Crystal record: MnCo2Zn7O10 (P3m1)

The starting structure is that of CoZn4O5 (P3m1), with the Zn on one of its sites replaced by Mn.

Method
VASP relaxed the atoms and the lattice in PBE+U, with PBE PAW potentials (O, Mn_pv, Co, Zn), a 520 eV cutoff, Gaussian smearing of 0.05 eV, U = 3.9 eV on Mn d, U = 3.32 eV on Co d and 8×8×1 k-points along the computed cell's own vectors. r2SCAN was run once at that geometry, with no U, from the same starting spins. The spins are collinear and spin–orbit coupling is left out, so no moment has an orbital part. An atom's moment is the part within a sphere round it, so the atoms' moments needn't add up to the cell's. In a test, such moments on V to Ni lay typically 0.2 to 0.4 μB from measured ordered moments. In a test, a search of spin orders like the one below ended with antiparallel spins for three in four known antiferromagnets, and with parallel ones for seven in eight ferromagnets.

Computing times, on virtual CPUs of a shared server
Method | k-points | Work | Runs | Total CPU time
PBE+U (VASP) | 8×8×1 | 1 cell of 20 atoms, relaxed | 7 | 5.7 h
r2SCAN (VASP) | 8×8×1 | 1 cell of 20 atoms, fixed geometry | 1 | 73 min
A total includes any relaxation, mostly from another method's geometry, and further runs for band edges, spin states, other properties or references, whose cells and meshes can differ.

In a metal, r2SCAN tends to overstate moments. The PBE+U formation energy is against the pure elements, each relaxed by the same method but with no U on Mn or Co. It includes the fitted corrections of Wang et al. (2021) that the Materials Project uses: −0.687 eV for each O, −1.668 eV for each Mn and −1.638 eV for each Co. In a test on known compounds, such values lay typically 0.05 eV per atom from measured enthalpies, and over 0.18 in one case of ten. It doesn't show whether the crystal is stable against other compounds.

Results
Net spin moment of the 20-atom cell: PBE+U gives 4.98 μB, r2SCAN gives 4.94 μB
Formation energy: PBE+U gives −1.692 eV/atom
Volume: PBE+U gives 12.57 Å³ per atom

In PBE+U the state given has antiparallel spins that don't cancel, and no gap or one of under 0.1 eV. Its spins started with sizes of 5 μB on Mn and 4 μB on Co. The crystal was first relaxed from a start with parallel spins, and two other patterns of signs were then tried at that geometry. The lower lay 24 meV per atom of Co or Mn below the first state, so it was relaxed in its turn and is the one given. The first had parallel spins, with a net moment of 10.98 μB for this cell. An order that wasn't tried may lie lower. The relaxation kept the symmetry of the atoms and their starting spins. Any distortions of under 0.02 Å were then averaged out.

Structure
The crystal is trigonal, P3m1 (No. 156), with a = 3.303 Å, c = 26.612 Å. These and the sites are of the conventional cell, and the computed one has 20 atoms.

Element | Site | Position | Spin moment in PBE+U (μB) | Spin moment in r2SCAN (μB)
O | 1a | 0, 0, 0.0194 | −0.10 | −0.14
O | 1a | 0, 0, 0.2249 | 0.00 | 0.00
O | 1a | 0, 0, 0.4237 | 0.00 | 0.00
O | 1a | 0, 0, 0.6227 | 0.00 | 0.00
O | 1a | 0, 0, 0.8211 | 0.12 | 0.17
O | 1b | 1/3, 2/3, 0.1259 | 0.07 | 0.14
O | 1b | 1/3, 2/3, 0.3243 | 0.00 | 0.00
O | 1b | 1/3, 2/3, 0.5232 | 0.00 | 0.00
O | 1b | 1/3, 2/3, 0.7223 | 0.04 | 0.06
O | 1b | 1/3, 2/3, 0.9204 | −0.04 | −0.05
Mn | 1a | 0, 0, 0.0973 | 4.54 | 4.42
Co | 1b | 1/3, 2/3, 0.7974 | 2.70 | 2.64
Co | 1b | 1/3, 2/3, 0.9953 | −2.67 | −2.60
Zn | 1a | 0, 0, 0.3007 | 0.00 | 0.00
Zn | 1a | 0, 0, 0.4994 | 0.00 | 0.00
Zn | 1a | 0, 0, 0.6982 | 0.01 | 0.01
Zn | 1a | 0, 0, 0.8962 | 0.00 | 0.00
Zn | 1b | 1/3, 2/3, 0.2014 | 0.01 | 0.01
Zn | 1b | 1/3, 2/3, 0.4000 | 0.00 | 0.00
Zn | 1b | 1/3, 2/3, 0.5988 | 0.00 | 0.00